Relaxed structures: Co3NiAl4

One point defect at a time was put into Co3NiAl4: Al vacancy (next to 8 Co); Ni vacancy; O interstitial. The perfect cell has 32 atoms. Its lattice was held, and the atoms relaxed.

Co3NiAl4 (P4/mmm), spin-polarized, relaxed in r2SCAN:
{"group": "P4/mmm", "cell": {"a": 2.84, "c": 11.365}, "sites": [["Al", "2h", 0.5, 0.5, 0.1256], ["Al", "2h", 0.5, 0.5, 0.372], ["Co", "1a", 0, 0, 0], ["Co", "2g", 0, 0, 0.2495], ["Ni", "1b", 0, 0, 0.5]]}

Co3NiAl4 (P4/mmm), spin-polarized, relaxed in PBEsol:
{"group": "P4/mmm", "cell": {"a": 2.818, "c": 11.465}, "sites": [["Al", "2h", 0.5, 0.5, 0.1242], ["Al", "2h", 0.5, 0.5, 0.3723], ["Co", "1a", 0, 0, 0], ["Co", "2g", 0, 0, 0.2484], ["Ni", "1b", 0, 0, 0.5]]}

Co3NiAl4 (P4/mmm), spin-polarized, relaxed in r2SCAN+rVV10:
{"group": "P4/mmm", "cell": {"a": 2.834, "c": 11.34}, "sites": [["Al", "2h", 0.5, 0.5, 0.1255], ["Al", "2h", 0.5, 0.5, 0.3721], ["Co", "1a", 0, 0, 0], ["Co", "2g", 0, 0, 0.2495], ["Ni", "1b", 0, 0, 0.5]]}

A neutral Al vacancy (next to 8 Co) in Co3NiAl4 (P4/mmm), 32-atom cell, spin-polarized, relaxed in r2SCAN:
{"group": "I4mm", "cell": {"a": 5.68, "c": 22.73}, "sites": [["Al", "2a", 0, 0, 0.0644], ["Al", "2a", 0, 0, 0.1897], ["Al", "2a", 0, 0, 0.4338], ["Al", "2a", 0, 0, 0.5641], ["Al", "2a", 0, 0, 0.6901], ["Al", "2a", 0, 0, 0.8119], ["Al", "2a", 0, 0, 0.9337], ["Al", "4b", 0, 0.5, 0.0642], ["Al", "4b", 0, 0.5, 0.189], ["Al", "4b", 0, 0.5, 0.3121], ["Al", "4b", 0, 0.5, 0.4348], ["Co", "8c", 0.2474, 0.2474, 0.2509], ["Co", "8c", 0.2483, 0.2483, 0.3744], ["Co", "8c", 0.2497, 0.2497, 0.6251], ["Ni", "8c", 0.2498, 0.2498, 0.9997]]}

A neutral Al vacancy (next to 8 Co) in Co3NiAl4 (P4/mmm), 32-atom cell, spin-polarized, relaxed in PBEsol:
{"group": "I4mm", "cell": {"a": 5.635, "c": 22.93}, "sites": [["Al", "2a", 0, 0, 0.0644], ["Al", "2a", 0, 0, 0.1898], ["Al", "2a", 0, 0, 0.4341], ["Al", "2a", 0, 0, 0.5639], ["Al", "2a", 0, 0, 0.6912], ["Al", "2a", 0, 0, 0.8119], ["Al", "2a", 0, 0, 0.9327], ["Al", "4b", 0, 0.5, 0.0641], ["Al", "4b", 0, 0.5, 0.1895], ["Al", "4b", 0, 0.5, 0.312], ["Al", "4b", 0, 0.5, 0.4344], ["Co", "8c", 0.2458, 0.2458, 0.2514], ["Co", "8c", 0.2462, 0.2462, 0.3732], ["Co", "8c", 0.2494, 0.2494, 0.6259], ["Ni", "8c", 0.2491, 0.2491, 0.9994]]}

A neutral Al vacancy (next to 8 Co) in Co3NiAl4 (P4/mmm), 32-atom cell, spin-polarized, relaxed in r2SCAN+rVV10:
{"group": "I4mm", "cell": {"a": 5.668, "c": 22.681}, "sites": [["Al", "2a", 0, 0, 0.0643], ["Al", "2a", 0, 0, 0.1897], ["Al", "2a", 0, 0, 0.4338], ["Al", "2a", 0, 0, 0.5641], ["Al", "2a", 0, 0, 0.6902], ["Al", "2a", 0, 0, 0.8119], ["Al", "2a", 0, 0, 0.9337], ["Al", "4b", 0, 0.5, 0.0641], ["Al", "4b", 0, 0.5, 0.189], ["Al", "4b", 0, 0.5, 0.3121], ["Al", "4b", 0, 0.5, 0.4348], ["Co", "8c", 0.2472, 0.2472, 0.2509], ["Co", "8c", 0.2481, 0.2481, 0.3743], ["Co", "8c", 0.2498, 0.2498, 0.6251], ["Ni", "8c", 0.2498, 0.2498, 0.9997]]}

A neutral Ni vacancy in Co3NiAl4 (P4/mmm), 32-atom cell, spin-polarized, relaxed in r2SCAN (doubtful):
{"group": "I4/mmm", "cell": {"a": 5.68, "c": 22.73}, "sites": [["Al", "16m", 0.2425, 0.2425, 0.0621], ["Al", "16m", 0.2495, 0.2495, 0.3129], ["Co", "4d", 0, 0.5, 0.25], ["Co", "4e", 0, 0, 0.1275], ["Co", "4e", 0, 0, 0.2505], ["Co", "4e", 0, 0, 0.377], ["Co", "8g", 0, 0.5, 0.1234], ["Ni", "2b", 0, 0, 0.5], ["Ni", "4c", 0, 0.5, 0]]}

A neutral Ni vacancy in Co3NiAl4 (P4/mmm), 32-atom cell, spin-polarized, relaxed in PBEsol:
{"group": "I4/mmm", "cell": {"a": 5.635, "c": 22.93}, "sites": [["Al", "16m", 0.2435, 0.2435, 0.0623], ["Al", "16m", 0.2489, 0.2489, 0.3126], ["Co", "4d", 0, 0.5, 0.25], ["Co", "4e", 0, 0, 0.1277], ["Co", "4e", 0, 0, 0.2503], ["Co", "4e", 0, 0, 0.3763], ["Co", "8g", 0, 0.5, 0.1242], ["Ni", "2b", 0, 0, 0.5], ["Ni", "4c", 0, 0.5, 0]]}

A neutral Ni vacancy in Co3NiAl4 (P4/mmm), 32-atom cell, spin-polarized, relaxed in r2SCAN+rVV10 (doubtful):
{"group": "I4/mmm", "cell": {"a": 5.668, "c": 22.681}, "sites": [["Al", "16m", 0.2423, 0.2423, 0.0621], ["Al", "16m", 0.2495, 0.2495, 0.3129], ["Co", "4d", 0, 0.5, 0.25], ["Co", "4e", 0, 0, 0.1276], ["Co", "4e", 0, 0, 0.2506], ["Co", "4e", 0, 0, 0.377], ["Co", "8g", 0, 0.5, 0.1234], ["Ni", "2b", 0, 0, 0.5], ["Ni", "4c", 0, 0.5, 0]]}

A neutral O interstitial in Co3NiAl4 (P4/mmm), 32-atom cell, spin-polarized, relaxed in r2SCAN:
{"group": "Imm2", "cell": {"a": 5.68, "b": 5.68, "c": 22.73}, "sites": [["Al", "4d", 0, 0.2245, 0.5586], ["Al", "4d", 0, 0.2468, 0.6884], ["Al", "4d", 0, 0.2482, 0.3118], ["Al", "4d", 0, 0.2507, 0.9322], ["Al", "4d", 0, 0.2523, 0.8118], ["Al", "4d", 0, 0.2524, 0.4341], ["Al", "4d", 0, 0.2543, 0.0618], ["Al", "4d", 0, 0.2579, 0.19], ["Co", "4c", 0.2128, 0, 0.1299], ["Co", "4c", 0.2482, 0.5, 0.7502], ["Co", "4c", 0.2483, 0, 0.3734], ["Co", "4c", 0.2486, 0, 0.7509], ["Co", "4c", 0.249, 0.5, 0.372], ["Co", "4c", 0.2496, 0.5, 0.1253], ["Ni", "4c", 0.2357, 0, 0.9935], ["Ni", "4c", 0.2439, 0.5, 0.9967], ["O", "2b", 0, 0.5, 0.5922]]}

A neutral O interstitial in Co3NiAl4 (P4/mmm), 32-atom cell, spin-polarized, relaxed in PBEsol:
{"group": "Imm2", "cell": {"a": 5.635, "b": 5.635, "c": 22.93}, "sites": [["Al", "4d", 0, 0.2266, 0.5579], ["Al", "4d", 0, 0.2476, 0.688], ["Al", "4d", 0, 0.249, 0.3112], ["Al", "4d", 0, 0.2497, 0.0616], ["Al", "4d", 0, 0.2506, 0.9321], ["Al", "4d", 0, 0.2508, 0.4338], ["Al", "4d", 0, 0.2518, 0.8114], ["Al", "4d", 0, 0.2594, 0.1911], ["Co", "4c", 0.2116, 0, 0.1321], ["Co", "4c", 0.2473, 0, 0.7511], ["Co", "4c", 0.2475, 0.5, 0.7507], ["Co", "4c", 0.2476, 0.5, 0.1259], ["Co", "4c", 0.2483, 0, 0.3725], ["Co", "4c", 0.2489, 0.5, 0.3715], ["Ni", "4c", 0.2403, 0, 0.9923], ["Ni", "4c", 0.2423, 0.5, 0.9961], ["O", "2b", 0, 0.5, 0.5943]]}

A neutral O interstitial in Co3NiAl4 (P4/mmm), 32-atom cell, spin-polarized, relaxed in r2SCAN+rVV10:
{"group": "Imm2", "cell": {"a": 5.668, "b": 5.668, "c": 22.681}, "sites": [["Al", "4d", 0, 0.2247, 0.5585], ["Al", "4d", 0, 0.2469, 0.6882], ["Al", "4d", 0, 0.2483, 0.3118], ["Al", "4d", 0, 0.2506, 0.9323], ["Al", "4d", 0, 0.2522, 0.8118], ["Al", "4d", 0, 0.2523, 0.4341], ["Al", "4d", 0, 0.2542, 0.0617], ["Al", "4d", 0, 0.2581, 0.19], ["Co", "4c", 0.2125, 0, 0.1299], ["Co", "4c", 0.2482, 0.5, 0.7501], ["Co", "4c", 0.2484, 0, 0.3734], ["Co", "4c", 0.2485, 0, 0.7508], ["Co", "4c", 0.249, 0.5, 0.372], ["Co", "4c", 0.2495, 0.5, 0.1253], ["Ni", "4c", 0.2362, 0, 0.9936], ["Ni", "4c", 0.2437, 0.5, 0.9967], ["O", "2b", 0, 0.5, 0.5926]]}
